Orthorhombic NbWO5 from first principles

This crystal was derived from SnWO5 (Pmn21; itself made from Ta2O5 by substitution) by replacing Sn by Nb.

Structure relaxed by PBEsol in the program VASP. Relaxed separately: the machine-learned potential PET-OMat-S.

Computing times, on virtual CPUs of a shared server
Method | k-points | One run
PBEsol (VASP) | 8×8×3 | 5 min on 2 CPUs
PET-OMat-S | n/a | under 1 s on 1 CPU
One run is the wall time to compute the 14-atom cell from scratch, at fixed geometry with those k-points, plus any analysis of its bands, orbitals and charges, which differs between methods.

The density of states is a broadened average over interpolated bands, and can be 20% or more from the value at the Fermi level itself. The orbitals' densities at the program's own Fermi level add up to more than the PBEsol density of states. Two such values in three are over 10% too low, and some by half.

data_NbWO5
_symmetry_space_group_name_H-M 'Amm2'
_symmetry_Int_Tables_number 38
_cell_length_a 3.826
_cell_length_b 3.81
_cell_length_c 12.927
_cell_angle_alpha 90
_cell_angle_beta 90
_cell_angle_gamma 90
loop_
_atom_site_label
_atom_site_fract_x
_atom_site_fract_y
_atom_site_fract_z
O1 0 0 0.6787
O2 0 0 0.311
O3 0.5 0 0.8524
O4 0.5 0 0.149
O5 0 0 0.0037
Nb1 0 0 0.8569
W1 0 0 0.1483

Property | Method and value
Formation energy (eV/atom) | PBEsol gives −2.417
Volume per atom (Å³) | PBEsol gives 13.46, PET-OMat-S gives 14.37
Density of states within 0.4 eV of E_F (states/eV per atom) | PBEsol gives 0.36

It has no band gap in PBEsol, and the states at the Fermi level are mainly W d and Nb d.

At 0 K, PET-OMat-S finds it unstable, with imaginary vibration at the zone centre (down to 47i cm⁻¹).